Orthorhombic Ru3Ni from first principles

The starting structure is that of Ru (P6_3/mmc), with 1/4 of the Ru replaced by Ni in one ordered arrangement.

Structure relaxed by PBE in a DFT program. Relaxed separately: the machine-learned potential MACE-MPA-0.

Computing times, on virtual CPUs of a shared Intel Xeon (Granite Rapids) server
Method | k-points | One run
PBE | 8×8×8 | 1.9 min on 2 CPUs
r2SCAN | 8×8×8 | 3.9 min on 1 CPU
MACE-MPA-0 | n/a | under 1 s on 1 CPU
One run is the wall time to compute the 8-atom cell from scratch, at fixed geometry with those k-points, plus any analysis of its bands, orbitals and charges, which differs between methods.

The density of states is a broadened average over interpolated bands, and can be 20% or more from the value at the Fermi level itself. The properties listed below are for a state with no moment on Ni.

Property | PBE | MACE-MPA-0
Formation energy (eV/atom) | 0.089 | 0.082
Volume per atom (Å³) | 13.15 | 13.21
Bulk modulus (GPa) | n/a | 303
Density of states at E_F (states/eV per atom) | 1.09 | n/a
Highest phonon at Γ (cm⁻¹) | 257 | 216

It has no band gap in PBE, and the states at the Fermi level are mainly Ru d and Ni d.

At 0 K, PBE finds no imaginary vibration at the zone centre. In PBE it is unstable against its elements.

{"space_group": "Cmc21 (No. 36)", "abc_angstrom": [8.488, 5.329, 4.651], "angles": [90, 90, 90], "sites": [["Ni", "4a", 0, 0.376, 0.1664], ["Ru", "8b", 0.25, 0.1245, 0.3348], ["Ru", "4a", 0, 0.126, 0.6641]]}